Computed properties of Al2InGaTeSe3 (Cm)

This crystal was built from In3GaTeSe3 (Cm; itself made from InSe by substitution) by replacing 66.7% of the In by Al in an ordered pattern.

We optimised the atoms and lattice with plane-wave PBE+D3(BJ) in our DFT code, keeping the symmetry. We then ran the hybrid HSEsol (VASP) on the result. For comparison we relaxed it with the machine-learned potential PET-OMAD-S+D3(BJ).

Computing times, on virtual CPUs of a shared Intel Xeon (Granite Rapids) server
Method | k-points | One run
PBE+D3(BJ) (our DFT code) | 6×4×6 | 2 min on 1 CPU
HSEsol (VASP) | 3×2×3 | not given
PET-OMAD-S+D3(BJ) | n/a | under 1 s on 1 CPU
One run is the wall time to compute the 8-atom cell from scratch, at fixed geometry with those k-points, plus any analysis of its bands, orbitals and charges, which differs between methods.

The HSEsol k-mesh misses a band edge, which was reached by a step of 0.44 eV along the PBE+D3(BJ) bands. Spin-orbit coupling is left out of the properties listed below, though the crystal holds Te.

The crystal is monoclinic (Cm). Its primitive cell in POSCAR format:
Al2InGaTeSe3
1.0
0 3.889 0
-0.8436 0 6.6951
8.3178 -1.9445 0.0706
Ga Se Al In Te
1 3 2 1 1
Direct
0.6495 0.557 0.299
0.938 0.3265 0.8761
0.4263 0.8072 0.8525
0.7344 0.8967 0.4688
0.1748 0.0443 0.3495
0.4971 0.5138 0.9941
0.0149 0.9939 0.0298
0.2381 0.4183 0.4763

Property | Method and value
Band gap (eV) | PBE+D3(BJ) gives 1.01, HSEsol gives 1.56
Formation energy (eV/atom) | PBE+D3(BJ) gives −0.518, PET-OMAD-S+D3(BJ) gives −0.462
Volume per atom (Å³) | PBE+D3(BJ) gives 27.10, PET-OMAD-S+D3(BJ) gives 25.48
Bulk modulus (GPa) | PBE+D3(BJ) gives 28, PET-OMAD-S+D3(BJ) gives 35

In PBE+D3(BJ) the gap is indirect.

At 0 K, PBE+D3(BJ) finds no imaginary vibration at the zone centre. Its PBE+D3(BJ) energy of mixing from In3GaTeSe3 and Al3GaTeSe3 in the Cm structure is −9 meV/atom.